Computed properties of Na2SbInTe4 (P2/m)

This crystal was modelled from Na2BiInSe4 (P2/m) by replacing Se by Te, then replacing Bi by Sb.

Method
Our DFT code relaxed the cell in r2SCAN, with our DFT code's soft PAW datasets, plane waves to 500 eV, Gaussian smearing of 0.02 eV. That geometry also served for the hybrid HSE06 (VASP). A copy was also relaxed with PBEsol (our DFT code) and the machine-learned potential MACE-MPA-0.

Computing times, on virtual CPUs of a shared Intel Xeon server
Method | k-points | One run
r2SCAN (our DFT code) | 4×6×4 | 3.6 min on 1 CPU
PBEsol (our DFT code) | 4×6×4 | 2.2 min on 1 CPU
LAK (VASP) | 4×6×4 | not given
MVS (VASP) | 4×6×4 | not given
HSE06 (VASP) | 2×3×2 | not given
MACE-MPA-0 | n/a | under 1 s on 1 CPU
One run is the wall time to compute the 8-atom cell from scratch, at fixed geometry with those k-points, plus any analysis of its bands, orbitals and charges, which differs between methods.

Spin-orbit coupling is left out of the properties listed below, though the crystal holds Sb and Te.

Structure
The crystal is monoclinic (P2/m). Its primitive cell in fractional coordinates:
a, b, c = 7.504, 4.358, 7.999 Å; α, β, γ = 90°, 108.31°, 90°
Na 0 0 0
Na 0.5 0.5 0
Te 0.2485 0 0.73
Te 0.7515 0 0.27
Te 0.2656 0.5 0.2755
Te 0.7344 0.5 0.7245
In 0.5 0 0.5
Sb 0 0.5 0.5

Na has 6 Te at 3.22 to 3.29 Å; In has 6 Te at 3.01 to 3.02 Å; Sb has 6 Te at 3.07 to 3.08 Å.

Properties
Property | r2SCAN | HSE06 | PBEsol | MACE-MPA-0
Band gap (eV) | 0.02 | 0.23 | 0.00 | n/a
Formation energy (eV/atom) | −0.618 | n/a | −0.478 | −0.516
Volume per atom (Å³) | 31.05 | n/a | 30.20 | 31.64
Bulk modulus (GPa) | n/a | n/a | 31 | 25
Shear modulus (GPa) | n/a | n/a | 17 | 13
Debye temperature from elasticity (K) | n/a | n/a | 188 | 168
Highest TO phonon at Γ (cm⁻¹) | 171 | n/a | 170 | 152

Stability
At 0 K, r2SCAN finds no imaginary vibration at the zone centre.